Relaxed structures: TeO2

A uniaxial stress strained TeO2 along [001]. Positive strain is tensile. The atoms and the rest of the lattice relaxed, so that the only stress is the imposed one.

TeO2 (P212121), relaxed in HSE06 (VASP):
{"group": "P2_12_12_1", "cell": {"a": 4.479, "b": 4.931, "c": 8.901}, "sites": [["O", "4a", 0.1578, 0.262, 0.23], ["O", "4a", 0.2216, 0.3557, 0.5397], ["Te", "4a", 0.1073, 0.0421, 0.3963]]}

TeO2 (P212121), relaxed in rVV10 (our DFT code) (doubtful: it relaxed to a cell whose proportions differ from the given one's by over 8%):
{"group": "P2_12_12_1", "cell": {"a": 4.329, "b": 5.09, "c": 8.478}, "sites": [["O", "4a", 0.1888, 0.2158, 0.2063], ["O", "4a", 0.2381, 0.3598, 0.5384], ["Te", "4a", 0.158, 0.0287, 0.3983]]}

TeO2 (P212121), relaxed in SG4 (VASP):
{"group": "P2_12_12_1", "cell": {"a": 4.283, "b": 4.914, "c": 8.606}, "sites": [["O", "4a", 0.1805, 0.2327, 0.2166], ["O", "4a", 0.2172, 0.3591, 0.5406], ["Te", "4a", 0.134, 0.0271, 0.3986]]}

TeO2 (P212121), -2% uniaxial strain along [001], relaxed in HSE06 (VASP):
{"group": "P2_12_12_1", "cell": {"a": 4.488, "b": 4.972, "c": 8.692}, "sites": [["O", "4a", 0.1558, 0.2486, 0.224], ["O", "4a", 0.2242, 0.3568, 0.5389], ["Te", "4a", 0.11, 0.0391, 0.398]]}

TeO2 (P212121), -2% uniaxial strain along [001], relaxed in PBEsol (VASP):
{"group": "P2_12_12_1", "cell": {"a": 4.247, "b": 4.989, "c": 8.364}, "sites": [["O", "4a", 0.1859, 0.2229, 0.2091], ["O", "4a", 0.2251, 0.3571, 0.5413], ["Te", "4a", 0.1486, 0.026, 0.3993]]}

TeO2 (P212121), -2% uniaxial strain along [001], relaxed in r2SCAN (VASP):
{"group": "P2_12_12_1", "cell": {"a": 4.416, "b": 4.919, "c": 8.585}, "sites": [["O", "4a", 0.1705, 0.2364, 0.2195], ["O", "4a", 0.2283, 0.3575, 0.5393], ["Te", "4a", 0.1235, 0.0292, 0.3989]]}

TeO2 (P212121), -2% uniaxial strain along [001], relaxed in rVV10 (our DFT code) (doubtful: it relaxed to a cell whose proportions differ from the given one's by over 8%):
{"group": "P2_12_12_1", "cell": {"a": 4.316, "b": 5.163, "c": 8.314}, "sites": [["O", "4a", 0.192, 0.2133, 0.2022], ["O", "4a", 0.2407, 0.3569, 0.5401], ["Te", "4a", 0.1642, 0.03, 0.3985]]}

TeO2 (P212121), -2% uniaxial strain along [001], relaxed in SG4 (VASP):
{"group": "P2_12_12_1", "cell": {"a": 4.272, "b": 4.964, "c": 8.434}, "sites": [["O", "4a", 0.1817, 0.2262, 0.212], ["O", "4a", 0.2207, 0.358, 0.5411], ["Te", "4a", 0.1399, 0.0265, 0.3995]]}

TeO2 (P212121), -1% uniaxial strain along [001], relaxed in HSE06 (VASP):
{"group": "P2_12_12_1", "cell": {"a": 4.483, "b": 4.952, "c": 8.781}, "sites": [["O", "4a", 0.1566, 0.2536, 0.2265], ["O", "4a", 0.223, 0.3564, 0.5392], ["Te", "4a", 0.1088, 0.04, 0.3973]]}

TeO2 (P212121), -1% uniaxial strain along [001], relaxed in PBEsol (VASP):
{"group": "P2_12_12_1", "cell": {"a": 4.254, "b": 4.959, "c": 8.449}, "sites": [["O", "4a", 0.1848, 0.2254, 0.2114], ["O", "4a", 0.2231, 0.358, 0.5408], ["Te", "4a", 0.1451, 0.0258, 0.399]]}

TeO2 (P212121), -1% uniaxial strain along [001], relaxed in r2SCAN (VASP):
{"group": "P2_12_12_1", "cell": {"a": 4.411, "b": 4.896, "c": 8.672}, "sites": [["O", "4a", 0.1713, 0.2408, 0.2218], ["O", "4a", 0.2267, 0.3573, 0.5396], ["Te", "4a", 0.122, 0.0298, 0.3983]]}

TeO2 (P212121), -1% uniaxial strain along [001], relaxed in rVV10 (our DFT code) (doubtful: it relaxed to a cell whose proportions differ from the given one's by over 8%):
{"group": "P2_12_12_1", "cell": {"a": 4.323, "b": 5.123, "c": 8.399}, "sites": [["O", "4a", 0.1901, 0.2143, 0.2043], ["O", "4a", 0.2394, 0.3585, 0.5392], ["Te", "4a", 0.1609, 0.0292, 0.3984]]}

TeO2 (P212121), -1% uniaxial strain along [001], relaxed in SG4 (VASP):
{"group": "P2_12_12_1", "cell": {"a": 4.279, "b": 4.938, "c": 8.52}, "sites": [["O", "4a", 0.1809, 0.2293, 0.2143], ["O", "4a", 0.2188, 0.3587, 0.5407], ["Te", "4a", 0.1366, 0.0267, 0.3991]]}

TeO2 (P212121), +1% uniaxial strain along [001], relaxed in HSE06 (VASP):
{"group": "P2_12_12_1", "cell": {"a": 4.476, "b": 4.915, "c": 8.958}, "sites": [["O", "4a", 0.1587, 0.2661, 0.2318], ["O", "4a", 0.2208, 0.3552, 0.5401], ["Te", "4a", 0.1067, 0.043, 0.3958]]}

TeO2 (P212121), +1% uniaxial strain along [001], relaxed in PBEsol (VASP):
{"group": "P2_12_12_1", "cell": {"a": 4.263, "b": 4.905, "c": 8.62}, "sites": [["O", "4a", 0.1836, 0.2319, 0.216], ["O", "4a", 0.2197, 0.3592, 0.5403], ["Te", "4a", 0.1392, 0.0262, 0.3982]]}

TeO2 (P212121), +1% uniaxial strain along [001], relaxed in r2SCAN (VASP):
{"group": "P2_12_12_1", "cell": {"a": 4.405, "b": 4.85, "c": 8.847}, "sites": [["O", "4a", 0.1732, 0.2512, 0.227], ["O", "4a", 0.2236, 0.3562, 0.5405], ["Te", "4a", 0.1189, 0.0314, 0.3971]]}

TeO2 (P212121), +1% uniaxial strain along [001], relaxed in rVV10 (our DFT code):
{"group": "P2_12_12_1", "cell": {"a": 4.334, "b": 5.051, "c": 8.569}, "sites": [["O", "4a", 0.1876, 0.2177, 0.2085], ["O", "4a", 0.2366, 0.3611, 0.5377], ["Te", "4a", 0.1549, 0.0282, 0.398]]}

TeO2 (P212121), +1% uniaxial strain along [001], relaxed in SG4 (VASP):
{"group": "P2_12_12_1", "cell": {"a": 4.285, "b": 4.892, "c": 8.692}, "sites": [["O", "4a", 0.1805, 0.2368, 0.2189], ["O", "4a", 0.2156, 0.3593, 0.5406], ["Te", "4a", 0.1318, 0.0277, 0.3981]]}

TeO2 (P212121), +2% uniaxial strain along [001], relaxed in HSE06 (VASP):
{"group": "P2_12_12_1", "cell": {"a": 4.474, "b": 4.899, "c": 9.047}, "sites": [["O", "4a", 0.1598, 0.2743, 0.2348], ["O", "4a", 0.2199, 0.3539, 0.5408], ["Te", "4a", 0.1056, 0.045, 0.3949]]}

TeO2 (P212121), +2% uniaxial strain along [001], relaxed in PBEsol (VASP):
{"group": "P2_12_12_1", "cell": {"a": 4.266, "b": 4.88, "c": 8.705}, "sites": [["O", "4a", 0.1836, 0.2359, 0.2184], ["O", "4a", 0.2181, 0.3594, 0.5403], ["Te", "4a", 0.1366, 0.0267, 0.3978]]}

TeO2 (P212121), +2% uniaxial strain along [001], relaxed in r2SCAN (VASP):
{"group": "P2_12_12_1", "cell": {"a": 4.401, "b": 4.829, "c": 8.935}, "sites": [["O", "4a", 0.1746, 0.2576, 0.2297], ["O", "4a", 0.2223, 0.3553, 0.5411], ["Te", "4a", 0.1177, 0.0326, 0.3963]]}

TeO2 (P212121), +2% uniaxial strain along [001], relaxed in rVV10 (our DFT code):
{"group": "P2_12_12_1", "cell": {"a": 4.336, "b": 5.019, "c": 8.654}, "sites": [["O", "4a", 0.1868, 0.2202, 0.2106], ["O", "4a", 0.235, 0.3621, 0.5373], ["Te", "4a", 0.1523, 0.0279, 0.3976]]}

TeO2 (P212121), +2% uniaxial strain along [001], relaxed in SG4 (VASP):
{"group": "P2_12_12_1", "cell": {"a": 4.283, "b": 4.873, "c": 8.778}, "sites": [["O", "4a", 0.1811, 0.2419, 0.2214], ["O", "4a", 0.214, 0.3589, 0.5409], ["Te", "4a", 0.1301, 0.0288, 0.3975]]}

TeO2 (P212121), +2% uniaxial strain along [001], other dimensions held, relaxed in HSE06 (VASP) (doubtful: a control may not isolate what it is meant to, or may not be quite as described):
{"group": "P2_12_12_1", "cell": {"a": 4.466, "b": 4.915, "c": 9.047}, "sites": [["O", "4a", 0.1596, 0.2749, 0.2348], ["O", "4a", 0.2193, 0.3536, 0.5411], ["Te", "4a", 0.1059, 0.0459, 0.3948]]}

TeO2 (P212121), +2% uniaxial strain along [001], other dimensions held, relaxed in PBEsol (VASP):
{"group": "P2_12_12_1", "cell": {"a": 4.26, "b": 4.929, "c": 8.705}, "sites": [["O", "4a", 0.1825, 0.2375, 0.2183], ["O", "4a", 0.2167, 0.3578, 0.5412], ["Te", "4a", 0.1365, 0.0295, 0.3974]]}

TeO2 (P212121), +2% uniaxial strain along [001], other dimensions held, relaxed in r2SCAN (VASP):
{"group": "P2_12_12_1", "cell": {"a": 4.408, "b": 4.872, "c": 8.935}, "sites": [["O", "4a", 0.1724, 0.2587, 0.2297], ["O", "4a", 0.2215, 0.3547, 0.5414], ["Te", "4a", 0.1165, 0.0351, 0.3961]]}

TeO2 (P212121), +2% uniaxial strain along [001], other dimensions held, relaxed in rVV10 (our DFT code) (doubtful: it relaxed to a cell whose proportions differ from the given one's by over 8%):
{"group": "P2_12_12_1", "cell": {"a": 4.333, "b": 5.085, "c": 8.654}, "sites": [["O", "4a", 0.1857, 0.222, 0.2105], ["O", "4a", 0.2331, 0.3597, 0.5386], ["Te", "4a", 0.1513, 0.0313, 0.3972]]}

TeO2 (P212121), +2% uniaxial strain along [001], other dimensions held, relaxed in SG4 (VASP):
{"group": "P2_12_12_1", "cell": {"a": 4.282, "b": 4.915, "c": 8.778}, "sites": [["O", "4a", 0.1795, 0.2431, 0.2213], ["O", "4a", 0.2131, 0.3579, 0.5413], ["Te", "4a", 0.1295, 0.0312, 0.3971]]}
